Relaxed structures: CaNiSi2

A uniaxial stress strained CaNiSi2 along [0001]. Positive strain is tensile. The atoms and the rest of the lattice relaxed, so that the only stress is the imposed one.

CaNiSi2 (P63/mmc), relaxed in r2SCAN+rVV10:
{"group": "P6_3/mmc", "cell": {"a": 3.851, "c": 10.624}, "sites": [["Ca", "2c", "1/3", "2/3", 0.25], ["Ni", "2a", 0, 0, 0], ["Si", "4f", "1/3", "2/3", 0.5616]]}

CaNiSi2 (P63/mmc), -1% uniaxial strain along [0001], relaxed in r2SCAN:
{"group": "P6_3/mmc", "cell": {"a": 3.861, "c": 10.584}, "sites": [["Ca", "2c", "1/3", "2/3", 0.25], ["Ni", "2a", 0, 0, 0], ["Si", "4f", "1/3", "2/3", 0.5614]]}

CaNiSi2 (P63/mmc), -1% uniaxial strain along [0001], relaxed in PBEsol:
{"group": "P6_3/mmc", "cell": {"a": 3.853, "c": 10.391}, "sites": [["Ca", "2c", "1/3", "2/3", 0.25], ["Ni", "2a", 0, 0, 0], ["Si", "4f", "1/3", "2/3", 0.5635]]}

CaNiSi2 (P63/mmc), -1% uniaxial strain along [0001], relaxed in r2SCAN+rVV10:
{"group": "P6_3/mmc", "cell": {"a": 3.856, "c": 10.518}, "sites": [["Ca", "2c", "1/3", "2/3", 0.25], ["Ni", "2a", 0, 0, 0], ["Si", "4f", "1/3", "2/3", 0.5618]]}

CaNiSi2 (P63/mmc), -1% uniaxial strain along [0001], relaxed in HSE06:
{"group": "P6_3/mmc", "cell": {"a": 3.858, "c": 10.694}, "sites": [["Ca", "2c", "1/3", "2/3", 0.25], ["Ni", "2a", 0, 0, 0], ["Si", "4f", "1/3", "2/3", 0.5609]]}

CaNiSi2 (P63/mmc), +1% uniaxial strain along [0001], relaxed in r2SCAN:
{"group": "P6_3/mmc", "cell": {"a": 3.853, "c": 10.798}, "sites": [["Ca", "2c", "1/3", "2/3", 0.25], ["Ni", "2a", 0, 0, 0], ["Si", "4f", "1/3", "2/3", 0.561]]}

CaNiSi2 (P63/mmc), +1% uniaxial strain along [0001], relaxed in PBEsol:
{"group": "P6_3/mmc", "cell": {"a": 3.844, "c": 10.6}, "sites": [["Ca", "2c", "1/3", "2/3", 0.25], ["Ni", "2a", 0, 0, 0], ["Si", "4f", "1/3", "2/3", 0.563]]}

CaNiSi2 (P63/mmc), +1% uniaxial strain along [0001], relaxed in r2SCAN+rVV10:
{"group": "P6_3/mmc", "cell": {"a": 3.846, "c": 10.731}, "sites": [["Ca", "2c", "1/3", "2/3", 0.25], ["Ni", "2a", 0, 0, 0], ["Si", "4f", "1/3", "2/3", 0.5614]]}

CaNiSi2 (P63/mmc), +1% uniaxial strain along [0001], relaxed in HSE06:
{"group": "P6_3/mmc", "cell": {"a": 3.847, "c": 10.91}, "sites": [["Ca", "2c", "1/3", "2/3", 0.25], ["Ni", "2a", 0, 0, 0], ["Si", "4f", "1/3", "2/3", 0.5606]]}

CaNiSi2 (P63/mmc), +2% uniaxial strain along [0001], relaxed in r2SCAN:
{"group": "P6_3/mmc", "cell": {"a": 3.848, "c": 10.905}, "sites": [["Ca", "2c", "1/3", "2/3", 0.25], ["Ni", "2a", 0, 0, 0], ["Si", "4f", "1/3", "2/3", 0.5608]]}

CaNiSi2 (P63/mmc), +2% uniaxial strain along [0001], relaxed in PBEsol:
{"group": "P6_3/mmc", "cell": {"a": 3.839, "c": 10.705}, "sites": [["Ca", "2c", "1/3", "2/3", 0.25], ["Ni", "2a", 0, 0, 0], ["Si", "4f", "1/3", "2/3", 0.5627]]}

CaNiSi2 (P63/mmc), +2% uniaxial strain along [0001], relaxed in r2SCAN+rVV10:
{"group": "P6_3/mmc", "cell": {"a": 3.842, "c": 10.837}, "sites": [["Ca", "2c", "1/3", "2/3", 0.25], ["Ni", "2a", 0, 0, 0], ["Si", "4f", "1/3", "2/3", 0.5612]]}

CaNiSi2 (P63/mmc), +2% uniaxial strain along [0001], relaxed in HSE06:
{"group": "P6_3/mmc", "cell": {"a": 3.844, "c": 11.018}, "sites": [["Ca", "2c", "1/3", "2/3", 0.25], ["Ni", "2a", 0, 0, 0], ["Si", "4f", "1/3", "2/3", 0.5603]]}

CaNiSi2 (P63/mmc), +2% uniaxial strain along [0001], other dimensions held, relaxed in r2SCAN:
{"group": "P6_3/mmc", "cell": {"a": 3.857, "c": 10.905}, "sites": [["Ca", "2c", "1/3", "2/3", 0.25], ["Ni", "2a", 0, 0, 0], ["Si", "4f", "1/3", "2/3", 0.5606]]}

CaNiSi2 (P63/mmc), +2% uniaxial strain along [0001], other dimensions held, relaxed in PBEsol:
{"group": "P6_3/mmc", "cell": {"a": 3.848, "c": 10.705}, "sites": [["Ca", "2c", "1/3", "2/3", 0.25], ["Ni", "2a", 0, 0, 0], ["Si", "4f", "1/3", "2/3", 0.5626]]}

CaNiSi2 (P63/mmc), +2% uniaxial strain along [0001], other dimensions held, relaxed in r2SCAN+rVV10:
{"group": "P6_3/mmc", "cell": {"a": 3.851, "c": 10.837}, "sites": [["Ca", "2c", "1/3", "2/3", 0.25], ["Ni", "2a", 0, 0, 0], ["Si", "4f", "1/3", "2/3", 0.5611]]}

CaNiSi2 (P63/mmc), +2% uniaxial strain along [0001], other dimensions held, relaxed in HSE06:
{"group": "P6_3/mmc", "cell": {"a": 3.852, "c": 11.018}, "sites": [["Ca", "2c", "1/3", "2/3", 0.25], ["Ni", "2a", 0, 0, 0], ["Si", "4f", "1/3", "2/3", 0.5602]]}
